Mg4N2Se (Cmcm)

This crystal was modelled from Ca4N2Se (Cmcm) by replacing Ca by Mg.

We optimised the atoms and lattice with plane-wave r2SCAN in VASP, keeping the symmetry. For comparison we relaxed it with PBEsol (VASP) and the machine-learned potential PET-OMat-S.

Computing times, on virtual CPUs of a shared Intel Xeon server
Method | k-points | One run
r2SCAN (VASP) | 11×11×3 | 4.5 min on 8 CPUs
PBEsol (VASP) | 11×11×3 | 6.4 min on 1 CPU
PET-OMat-S | n/a | under 1 s on 1 CPU
One run is the wall time to compute the 14-atom cell from scratch, at fixed geometry with those k-points, plus any analysis of its bands, orbitals and charges, which differs between methods.

Band gap (eV): r2SCAN gives 1.55, PBEsol gives 0.85
Formation energy (eV/atom): r2SCAN gives −0.979, PBEsol gives −0.864, PET-OMat-S gives −0.806
Volume per atom (Å³): r2SCAN gives 13.92, PBEsol gives 13.94, PET-OMat-S gives 14.31
Bulk modulus (GPa): PET-OMat-S gives 88
Harmonic-mean electron mass (m_e): r2SCAN gives 0.186, PBEsol gives 0.138
Harmonic-mean hole mass (m_e): r2SCAN gives 0.56, PBEsol gives 0.52

In r2SCAN the gap is indirect; the valence edge is mainly Se p and N p; the conduction edge is mainly Mg s and N s.

At 0 K, PET-OMat-S finds no imaginary vibration in a supercell of 56 atoms.

Orthorhombic, Cmcm (No. 63), with a = 3.336 Å, b = 10.928 Å, c = 10.688 Å
N 8f (0, 0.6353, 0.0687)
Mg 4a (0, 0, 0), 4c (0, 0.5694, 1/4), 8f (0, 0.2565, 0.0958)
Se 4c (0, 0.1115, 3/4)